Ti3Ag3Pd2 (R-3m)

Ti3Ag3Pd2 was derived from Mn3Pt (Pm-3m) by replacing Mn by Ti, then making a 1 + 1 superlattice of Ti and Ag (111) planes, then replacing Pt by Pd.

VASP relaxed the cell in r2SCAN, with PBE PAW potentials (Ti_sv, Pd, Ag), a 450 eV cutoff, Gaussian smearing of 0.1 eV. That geometry also served for PBEsol+SOC (VASP). A copy was also relaxed with PBEsol (VASP) and the machine-learned potential SevenNet-l3i5.

Computing times, on virtual CPUs of a shared Intel Xeon server
Method | k-points | One run
r2SCAN (VASP) | 8×8×8 | not given
r2SCAN (GPAW) | 8×8×8 | 13 min on 8 CPUs
PBEsol (VASP) | 8×8×8 | not given
PBEsol+SOC (VASP) | 8×8×8 | not given
SevenNet-l3i5 | n/a | under 1 s on 1 CPU
One run is the wall time to compute the 8-atom cell from scratch, at fixed geometry with those k-points, plus any analysis of its bands, orbitals and charges, which differs between methods.

r2SCAN tends to overstate a metal's moments. The density of states is a broadened average over interpolated bands, and can be 20% or more from the value at the Fermi level itself. The spins were started parallel, and another order may lie lower.

Property | Method and value
Formation energy (eV/atom) | r2SCAN gives −0.063, PBEsol gives −0.091, SevenNet-l3i5 gives −0.101
Spin moment per atom (μB) | r2SCAN gives 0.34, PBEsol gives 0.04, PBEsol+SOC gives 0.08
Volume per atom (Å³) | r2SCAN gives 16.39, PBEsol gives 15.79, SevenNet-l3i5 gives 16.84
Bulk modulus (GPa) | SevenNet-l3i5 gives 135
Density of states at E_F (states/eV per atom) | r2SCAN gives 0.97, PBEsol gives 1.14, PBEsol+SOC gives 1.18

It has no band gap in r2SCAN, and the states at the Fermi level are mainly Ti d.

At 0 K, SevenNet-l3i5 finds no imaginary vibration in a supercell of 64 atoms.

The crystal is trigonal (R-3m). Its primitive cell in fractional coordinates:
a, b, c = 5.692, 5.692, 5.713 Å; α, β, γ = 119.88°, 60.12°, 120°
Ag 0.5 0.5 0
Ag 0.5 0 0
Ag 0 0.5 0
Ti 0 0 0.5
Ti 0 0.5 0.5
Ti 0.5 0 0.5
Pd 0 0 0
Pd 0.5 0.5 0.5